Trigonal KRuAlH6 from first principles

KRuAlH6 was built from KOsAlH6 (P312) by replacing Os by Ru.

How was it computed?
HSE06: hybrid DFT (VASP), gave the structure
r2SCAN: meta-GGA DFT (VASP), relaxed for itself
RPA@r2SCAN: random-phase approximation (VASP), at the HSE06 geometry
MACE-MPA-0: machine-learned potential, relaxed for itself

Computing times, on virtual CPUs of a shared AMD EPYC server
Method | k-points | One run
HSE06 (VASP) | 4×4×3 | not given
r2SCAN (VASP) | 6×6×4 | not given
MS2 (GPAW) | 6×6×4 | 1.9 min on 2 CPUs
TASK (VASP) | 6×6×4 | not given
HSEsol (VASP) | 4×4×3 | not given
G0W0@r2SCAN (VASP) | 6×6×4 | not given
evGW0@PBEsol (VASP) | 3×3×2 | not given
RPA@r2SCAN (VASP) | n/a | not given
G0W0+BSE (VASP) | 9×9×6 | not given
MACE-MPA-0 | n/a | under 1 s on 1 CPU
PBEsol+DMFT (w2dynamics) | 12×12×8 | not given
One run is the wall time to compute the 9-atom cell from scratch, at fixed geometry with those k-points, plus any analysis of its bands, orbitals and charges, which differs between methods. Semilocal runs correct the energies, forces and stresses of HSE06 (VASP) and HSEsol (VASP) for a coarse k-mesh, and a single run's time leaves them out. The time of a method with +BSE in its name includes its semilocal bands and screening, but not the run whose gap it borrows. The RPA's time for a cell covers about twenty starts of its program, on the primitive cell and several k-meshes, which count as one run. DMFT's k-points and times are for primitive cells, which can have fewer atoms, and one run covers its bands and all the iterations of its loop.

The RPA's numerical error is about 5 meV per atom in a crystal with a clear gap and 15 in one without, or at times three times that, so it doesn't resolve smaller differences. The HSE06 k-mesh is coarse, which can put its gap about 0.05 eV off.

Where are the atoms?
The crystal is trigonal, P312 (No. 149), with a = 4.436 Å, c = 6.002 Å. Its sites are H 6l (0.0283, 0.3676, 0.328); Al 1f (2/3, 1/3, 1/2); K 1a (0, 0, 0); Ru 1d (1/3, 2/3, 1/2). K has 6 H at 2.52 Å; Al has 6 H at 1.85 Å.

What is known of its stability?
At 0 K, PBEsol in the program VASP finds no imaginary vibration at the zone centre.

What does the calculation predict?
Band gap (eV): HSE06 gives 3.41, r2SCAN gives 2.36
Formation energy (eV/atom): HSE06 gives −0.344, r2SCAN gives −0.310, RPA@r2SCAN gives −0.244, MACE-MPA-0 gives −0.307
Volume per atom (Å³): HSE06 gives 11.36, r2SCAN gives 11.32, MACE-MPA-0 gives 11.24
Bulk modulus (GPa): MACE-MPA-0 gives 46
Harmonic-mean electron mass (m_e): HSE06 gives 0.871, r2SCAN gives 0.880
Shear modulus (GPa): MACE-MPA-0 gives 19

In HSE06 the gap is nearly direct. The self-consistent evGW0@PBEsol in the program VASP gives a band gap of 3.60 eV. Dynamical mean-field theory (PBEsol+DMFT in w2dynamics; U = 4.7 eV and J = 0.62 eV on Ru d) describes the paramagnet at 600 K. Such results depend on U and J, and a gap is typically 0.6 eV off. The paramagnet is an insulator, whose states are 77% Ru d just below the gap and 39% just above. It has a gap of about 2.2 eV and no large unscreened d moment. Excitons were added by the Bethe-Salpeter equation (G0W0+BSE, in VASP), on r2SCAN bands moved rigidly to the gap of G0W0@r2SCAN. In tests, such excitons' binding energies lay 10 to 90% above those of published calculations. The ions are held still. In a polar crystal their screening weakens the real binding, at times severalfold if it is well under 1 eV. The equation's k-mesh and limited bands can put its refractive index 5% off, or 10% near the absorption edge. Too narrow a borrowed gap puts the excitons too low by as much, and an index too high. In G0W0+BSE, the lowest direct exciton's binding energy is 1.02 eV and the mean refractive index at 589 nm is 2.12. The binding energy counts from the smallest direct gap, and that exciton is dark or weak.